Crystal record: HfPtZn (P-62m)

HfPtZn was modelled from ZrPtAl (P-62m) by replacing Al by Zn, then replacing Zr by Hf.

How was it computed?
We optimised the atoms and lattice with plane-wave r2SCAN in our DFT code, keeping the symmetry. For comparison we relaxed it with the hybrid HSE06 (our DFT code), PBEsol (our DFT code) and the machine-learned potential PET-OMat-S.

Computing times, on virtual CPUs of a shared AMD EPYC server
Method | k-points | One run
r2SCAN (our DFT code) | 5×5×9 | 62 s on 1 CPU
PBEsol (our DFT code) | 5×5×9 | 34 s on 1 CPU
TASK (VASP) | 5×5×9 | not given
rSCAN (VASP) | 5×5×9 | not given
HSE06 (our DFT code) | 5×5×9 | 56 s on 8 CPUs
PET-OMat-S | n/a | under 1 s on 1 CPU
One run is the wall time to compute the 9-atom cell from scratch, at fixed geometry with those k-points, plus any analysis of its bands, orbitals and charges, which differs between methods.

HSE06 tends to make a metal's bands too wide and its moments too large, so a GGA is often nearer to measurement. The density of states is a broadened average over interpolated bands, and can be 20% or more from the value at the Fermi level itself.

Where are the atoms?
The crystal is hexagonal (P-62m). Its primitive cell in extended XYZ format, in Å:
9
Lattice="7.1278 0 0 -3.5639 6.1728 0 0 0 3.4862" pbc="T T T"
Zn -0.952 1.649 1.743
Zn 1.904 0 1.743
Zn 2.612 4.524 1.743
Hf -2.152 3.728 0
Hf 4.304 0 0
Hf 1.412 2.445 0
Pt 0 0 0
Pt 3.564 2.058 1.743
Pt 0 4.115 1.743

What is known of its stability?
At 0 K, r2SCAN finds no imaginary vibration at the zone centre.

What does the calculation predict?
Method | Formation energy (eV/atom) | Volume per atom (Å³) | Bulk modulus (GPa) | Density of states within 0.4 eV of E_F (states/eV per atom)
r2SCAN | −0.875 | 17.04 | n/a | 0.55
HSE06 | −0.910 | 17.21 | 163 | 0.48
PBEsol | −0.806 | 16.75 | 170 | 0.58
PET-OMat-S | −0.828 | 17.31 | 152 | n/a

It has no band gap in r2SCAN. It has none in HSE06 either.